Relaxed structures: V2AlO4

In V2AlO4, every V atom was replaced by Fe or Co. Each began in the structure of V2AlO4, and the atoms and the lattice relaxed within its symmetry.

Fe2AlO4 (Imma), spin-polarized, not the ground state, relaxed in r2SCAN (VASP):
{"group": "Imma", "cell": {"a": 5.791, "b": 5.794, "c": 8.477}, "sites": [["Al", "4b", 0, 0, 0.5], ["Fe", "4d", 0.25, 0.25, 0.75], ["Fe", "4e", 0, 0.25, 0.129], ["O", "8h", 0, 0.0041, 0.723], ["O", "8i", 0.2225, 0.25, 0.5073]]}

Fe2AlO4 (Imma), held on the lattice of V2AlO4, spin-polarized, relaxed in r2SCAN (VASP):
{"group": "Imma", "cell": {"a": 5.764, "b": 5.776, "c": 8.646}, "sites": [["Al", "4b", 0, 0, 0.5], ["Fe", "4d", 0.25, 0.25, 0.75], ["Fe", "4e", 0, 0.25, 0.13], ["O", "8h", 0, 0.0029, 0.7209], ["O", "8i", 0.2242, 0.25, 0.5085]]}
